Relaxed structures: LaCo2BP

One point defect at a time was put into LaCo2BP: P-on-B antisite; B-on-P antisite. The perfect cell has 25 atoms. Its lattice was held, and the atoms relaxed.

A neutral P-on-B antisite in LaCo2BP (I4mm), 25-atom cell, relaxed in r2SCAN:
{"group": "I4", "cell": {"a": 8.149, "c": 10.899}, "sites": [["B", "8c", 0.0989, 0.7, 0.3672], ["Co", "4b", 0, 0.5, 0.4396], ["Co", "8c", 0.1008, 0.1997, 0.4388], ["Co", "8c", 0.1016, 0.2039, 0.9445], ["La", "2a", 0, 0, 0.2004], ["La", "8c", 0.1016, 0.6961, 0.7], ["P", "2a", 0, 0, 0.5474], ["P", "2a", 0, 0, 0.8406], ["P", "8c", 0.1017, 0.6977, 0.053]]}

A neutral P-on-B antisite in LaCo2BP (I4mm), 25-atom cell, relaxed in PBEsol:
{"group": "I4", "cell": {"a": 8.118, "c": 10.659}, "sites": [["B", "8c", 0.099, 0.7003, 0.3647], ["Co", "4b", 0, 0.5, 0.4396], ["Co", "8c", 0.1004, 0.1996, 0.4394], ["Co", "8c", 0.1014, 0.2036, 0.9437], ["La", "2a", 0, 0, 0.2008], ["La", "8c", 0.1024, 0.6948, 0.7004], ["P", "2a", 0, 0, 0.552], ["P", "2a", 0, 0, 0.8363], ["P", "8c", 0.1016, 0.6982, 0.0551]]}

A neutral B-on-P antisite in LaCo2BP (I4mm), 25-atom cell, relaxed in r2SCAN:
{"group": "I4", "cell": {"a": 8.149, "c": 10.899}, "sites": [["B", "2a", 0, 0, 0.1211], ["B", "2a", 0, 0, 0.4599], ["B", "8c", 0.0998, 0.7, 0.9695], ["Co", "4b", 0, 0.5, 0.0413], ["Co", "8c", 0.0989, 0.1976, 0.0424], ["Co", "8c", 0.0999, 0.2003, 0.5411], ["La", "2a", 0, 0, 0.8019], ["La", "8c", 0.0976, 0.7064, 0.2995], ["P", "8c", 0.1003, 0.7002, 0.6514]]}

A neutral B-on-P antisite in LaCo2BP (I4mm), 25-atom cell, relaxed in PBEsol:
{"group": "I4", "cell": {"a": 8.118, "c": 10.659}, "sites": [["B", "2a", 0, 0, 0.1244], ["B", "2a", 0, 0, 0.4577], ["B", "8c", 0.0999, 0.7, 0.9665], ["Co", "4b", 0, 0.5, 0.041], ["Co", "8c", 0.0988, 0.1976, 0.0424], ["Co", "8c", 0.0999, 0.2001, 0.5411], ["La", "2a", 0, 0, 0.8027], ["La", "8c", 0.098, 0.7064, 0.2997], ["P", "8c", 0.1001, 0.7001, 0.6541]]}
